Relaxed structures: ZrSi2

In ZrSi2, a fraction x of the Si atoms was replaced by Ge. Every composition used one cell of 12 atoms with 8 of these sites, and the atoms and the lattice relaxed.

ZrSi2 (P21/m), relaxed in r2SCAN+SOC (our DFT code):
{"group": "P2_1/m", "cell": {"a": 3.688, "b": 3.667, "c": 7.657, "beta": 103.93}, "sites": [["Si", "2e", 0.2509, 0.75, 0.5007], ["Si", "2e", 0.4483, 0.25, 0.8968], ["Zr", "2e", 0.1061, 0.25, 0.2118]]}

ZrSi2 (P21/m), relaxed in mBEEF (VASP):
{"group": "P2_1/m", "cell": {"a": 3.673, "b": 3.638, "c": 7.629, "beta": 103.93}, "sites": [["Si", "2e", 0.2512, 0.75, 0.5012], ["Si", "2e", 0.448, 0.25, 0.8961], ["Zr", "2e", 0.1066, 0.25, 0.2129]]}

ZrSi2 (P21/m), relaxed in HISS (our DFT code):
{"group": "P2_1/m", "cell": {"a": 3.673, "b": 3.642, "c": 7.598, "beta": 103.99}, "sites": [["Si", "2e", 0.2508, 0.75, 0.5009], ["Si", "2e", 0.4477, 0.25, 0.8955], ["Zr", "2e", 0.106, 0.25, 0.2117]]}

ZrSi2 (P21/m), relaxed in AM05 (SIESTA):
{"group": "P2_1/m", "cell": {"a": 3.678, "b": 3.656, "c": 7.471, "beta": 104.23}, "sites": [["Si", "2e", 0.2505, 0.75, 0.5004], ["Si", "2e", 0.4453, 0.25, 0.8907], ["Zr", "2e", 0.1043, 0.25, 0.2087]]}

Zr4Si5Ge3 (Cm), relaxed in r2SCAN (our DFT code):
{"group": "Cm", "cell": {"a": 7.466, "b": 7.397, "c": 7.753, "beta": 103.93}, "sites": [["Ge", "2a", 0.0003, 0, 0.5017], ["Ge", "2a", 0.151, 0, 0.1067], ["Ge", "2a", 0.1523, 0.5, 0.1068], ["Si", "2a", 0.0002, 0.5, 0.5017], ["Si", "4b", 0.0972, 0.2498, 0.8886], ["Si", "4b", 0.2503, 0.25, 0.5005], ["Zr", "2a", 0.3203, 0.5, 0.7863], ["Zr", "2a", 0.3231, 0, 0.7864], ["Zr", "4b", 0.4289, 0.2483, 0.2161]]}

Zr4Si5Ge3 (Cm), relaxed in PBEsol (our DFT code):
{"group": "Cm", "cell": {"a": 7.435, "b": 7.383, "c": 7.594, "beta": 104.18}, "sites": [["Ge", "2a", 0.0003, 0, 0.5014], ["Ge", "2a", 0.1521, 0, 0.1114], ["Ge", "2a", 0.1536, 0.5, 0.1114], ["Si", "2a", 0.0002, 0.5, 0.5016], ["Si", "4b", 0.096, 0.2497, 0.884], ["Si", "4b", 0.2504, 0.25, 0.501], ["Zr", "2a", 0.321, 0.5, 0.7893], ["Zr", "2a", 0.3237, 0, 0.7894], ["Zr", "4b", 0.4282, 0.2483, 0.2127]]}

Zr4Si5Ge3 (Cm), relaxed in r2SCAN+SOC (our DFT code):
{"group": "Cm", "cell": {"a": 7.466, "b": 7.396, "c": 7.753, "beta": 103.94}, "sites": [["Ge", "2a", 0.0003, 0, 0.5017], ["Ge", "2a", 0.1509, 0, 0.1067], ["Ge", "2a", 0.1523, 0.5, 0.1067], ["Si", "2a", 0.0002, 0.5, 0.5017], ["Si", "4b", 0.0972, 0.2498, 0.8886], ["Si", "4b", 0.2503, 0.25, 0.5005], ["Zr", "2a", 0.3203, 0.5, 0.7863], ["Zr", "2a", 0.3231, 0, 0.7864], ["Zr", "4b", 0.4289, 0.2483, 0.2161]]}

ZrSiGe (Pm), relaxed in r2SCAN (our DFT code):
{"group": "Pm", "cell": {"a": 3.749, "b": 3.712, "c": 7.77, "beta": 103.95}, "sites": [["Ge", "1a", 0.4465, 0, 0.8932], ["Ge", "1a", 0.7488, 0, 0.4985], ["Si", "1b", 0.2502, 0.5, 0.4996], ["Si", "1b", 0.5554, 0.5, 0.1106], ["Zr", "1a", 0.1064, 0, 0.2125], ["Zr", "1b", 0.8927, 0.5, 0.7856]]}

ZrSiGe (Pm), relaxed in PBEsol (our DFT code):
{"group": "Pm", "cell": {"a": 3.733, "b": 3.704, "c": 7.617, "beta": 104.17}, "sites": [["Ge", "1a", 0.4444, 0, 0.8888], ["Ge", "1a", 0.7491, 0, 0.4987], ["Si", "1b", 0.2498, 0.5, 0.4991], ["Si", "1b", 0.5576, 0.5, 0.1151], ["Zr", "1a", 0.1049, 0, 0.2097], ["Zr", "1b", 0.8943, 0.5, 0.7887]]}

ZrSiGe (Pm), relaxed in r2SCAN+SOC (our DFT code):
{"group": "Pm", "cell": {"a": 3.749, "b": 3.712, "c": 7.771, "beta": 103.96}, "sites": [["Ge", "1a", 0.4466, 0, 0.8934], ["Ge", "1a", 0.7489, 0, 0.4985], ["Si", "1b", 0.2501, 0.5, 0.4995], ["Si", "1b", 0.5554, 0.5, 0.1106], ["Zr", "1a", 0.1064, 0, 0.2125], ["Zr", "1b", 0.8926, 0.5, 0.7855]]}

ZrSiGe (Pm), relaxed in HSE06 (our DFT code):
{"group": "Pm", "cell": {"a": 3.745, "b": 3.704, "c": 7.708, "beta": 104.05}, "sites": [["Ge", "1b", 0.4456, 0.5, 0.891], ["Ge", "1b", 0.7494, 0.5, 0.4984], ["Si", "1a", 0.2495, 0, 0.4995], ["Si", "1a", 0.5565, 0, 0.113], ["Zr", "1a", 0.8934, 0, 0.7864], ["Zr", "1b", 0.1057, 0.5, 0.2117]]}

ZrSiGe (Pm), relaxed in HISS (our DFT code):
{"group": "Pm", "cell": {"a": 3.733, "b": 3.688, "c": 7.704, "beta": 104.0}, "sites": [["Ge", "1a", 0.4463, 0, 0.8925], ["Ge", "1a", 0.7485, 0, 0.4982], ["Si", "1b", 0.2503, 0.5, 0.4996], ["Si", "1b", 0.5558, 0.5, 0.1116], ["Zr", "1a", 0.106, 0, 0.212], ["Zr", "1b", 0.8931, 0.5, 0.786]]}

ZrSiGe (Pm), relaxed in AM05 (SIESTA):
{"group": "Pm", "cell": {"a": 3.743, "b": 3.71, "c": 7.598, "beta": 104.24}, "sites": [["Ge", "1a", 0.4438, 0, 0.8877], ["Ge", "1a", 0.7488, 0, 0.4983], ["Si", "1b", 0.2497, 0.5, 0.4988], ["Si", "1b", 0.5587, 0.5, 0.1173], ["Zr", "1a", 0.1044, 0, 0.2088], ["Zr", "1b", 0.8946, 0.5, 0.7892]]}

Zr4SiGe7 (Cm), relaxed in PBEsol (our DFT code):
{"group": "Cm", "cell": {"a": 7.557, "b": 7.49, "c": 7.682, "beta": 104.25}, "sites": [["Ge", "2a", 0, 0.5, 0.5004], ["Ge", "2a", 0.154, 0.5, 0.1193], ["Ge", "2a", 0.1555, 0, 0.1187], ["Ge", "4b", 0.0952, 0.2506, 0.8808], ["Ge", "4b", 0.25, 0.25, 0.4997], ["Si", "2a", 0.4999, 0.5, 0.5003], ["Zr", "2a", 0.3204, 0, 0.7883], ["Zr", "2a", 0.3238, 0.5, 0.7884], ["Zr", "4b", 0.428, 0.2518, 0.2119]]}

Zr4SiGe7 (Cm), relaxed in r2SCAN+SOC (our DFT code):
{"group": "Cm", "cell": {"a": 7.59, "b": 7.508, "c": 7.838, "beta": 104.01}, "sites": [["Ge", "2a", 0.0001, 0.5, 0.5006], ["Ge", "2a", 0.1529, 0.5, 0.115], ["Ge", "2a", 0.1543, 0, 0.1143], ["Ge", "4b", 0.0963, 0.2506, 0.8851], ["Ge", "4b", 0.25, 0.25, 0.4995], ["Si", "2a", 0.5, 0.5, 0.5004], ["Zr", "2a", 0.3196, 0, 0.7847], ["Zr", "2a", 0.323, 0.5, 0.7848], ["Zr", "4b", 0.4288, 0.2518, 0.2155]]}

ZrGe2 (P21/m), relaxed in r2SCAN (our DFT code):
{"group": "P2_1/m", "cell": {"a": 3.815, "b": 3.77, "c": 7.845, "beta": 104.07}, "sites": [["Ge", "2e", 0.25, 0.25, 0.5004], ["Ge", "2e", 0.4426, 0.75, 0.8852], ["Zr", "2e", 0.1065, 0.75, 0.2132]]}

ZrGe2 (P21/m), relaxed in r2SCAN+SOC (our DFT code):
{"group": "P2_1/m", "cell": {"a": 3.816, "b": 3.77, "c": 7.844, "beta": 104.07}, "sites": [["Ge", "2e", 0.25, 0.25, 0.5004], ["Ge", "2e", 0.4426, 0.75, 0.8852], ["Zr", "2e", 0.1065, 0.75, 0.2132]]}

ZrGe2 (P21/m), relaxed in HSE06 (our DFT code):
{"group": "P2_1/m", "cell": {"a": 3.812, "b": 3.765, "c": 7.783, "beta": 104.17}, "sites": [["Ge", "2e", 0.2499, 0.25, 0.5004], ["Ge", "2e", 0.4415, 0.75, 0.8831], ["Zr", "2e", 0.106, 0.75, 0.2121]]}

ZrGe2 (P21/m), relaxed in HISS (our DFT code):
{"group": "P2_1/m", "cell": {"a": 3.796, "b": 3.744, "c": 7.785, "beta": 104.1}, "sites": [["Ge", "2e", 0.2507, 0.75, 0.5005], ["Ge", "2e", 0.4425, 0.25, 0.8849], ["Zr", "2e", 0.1065, 0.25, 0.213]]}
